Orthorhombic Ir6Cu3Mg2Zn from first principles

This crystal was built from Ir2CuZn (P4mm) by replacing 66.7% of the Zn by Mg in an ordered pattern.

r2SCAN: meta-GGA DFT (our DFT code), gave the structure
HSE06: hybrid DFT (our DFT code), relaxed for itself
PBEsol: plane-wave DFT (our DFT code), relaxed for itself
PET-OMAD-S: machine-learned potential, relaxed for itself

Computing times, on virtual CPUs of a shared AMD EPYC server
Method | k-points | One run
r2SCAN (our DFT code) | 8×8×4 | 3.5 min on 1 CPU
r2SCAN (VASP) | 8×8×4 | not given
PBEsol (our DFT code) | 8×8×4 | 2.2 min on 1 CPU
HSE06 (our DFT code) | 8×8×4 | 1.8 min on 12 CPUs
PET-OMAD-S | n/a | under 1 s on 1 CPU
One run is the wall time to compute the 12-atom cell from scratch, at fixed geometry with those k-points, plus any analysis of its bands, orbitals and charges, which differs between methods.

HSE06 tends to make a metal's bands too wide and its moments too large, so a GGA is often nearer to measurement. The density of states is a broadened average over interpolated bands, and can be 20% or more from the value at the Fermi level itself.

The crystal is orthorhombic (Cmm2). Its primitive cell in fractional coordinates:
a, b, c = 3.869, 6.111, 7.511 Å; α, β, γ = 90°, 90°, 108.46°
Cu 0 0 0.4907
Cu 0.3368 0.6736 0.4906
Cu 0.6632 0.3264 0.4906
Zn 0.5 0 0.7501
Mg 0.8384 0.6768 0.7435
Mg 0.1616 0.3232 0.7435
Ir 0 0 0.0091
Ir 0.3329 0.6657 0.0072
Ir 0.6671 0.3343 0.0072
Ir 0.5 0 0.2472
Ir 0.8326 0.6653 0.25
Ir 0.1674 0.3347 0.25

At 0 K, r2SCAN finds no imaginary vibration at the zone centre. Its r2SCAN energy of mixing from Ir2CuZn and Ir2CuMg in the P4mm structure is −8 meV/atom.

Property | r2SCAN | HSE06 | PBEsol | PET-OMAD-S
Formation energy (eV/atom) | −0.057 | −0.072 | −0.033 | −0.059
Volume per atom (Å³) | 14.04 | 14.12 | 13.88 | 13.88
Bulk modulus (GPa) | n/a | n/a | 182 | 174
Density of states within 0.4 eV of E_F (states/eV per atom) | 0.69 | 0.51 | 0.72 | n/a
Shear modulus (GPa) | n/a | n/a | 96 | 105
Debye temperature from elasticity (K) | n/a | n/a | 355 | 369

It has no band gap in r2SCAN, and the states at the Fermi level are mainly Ir d. It has none in HSE06 either.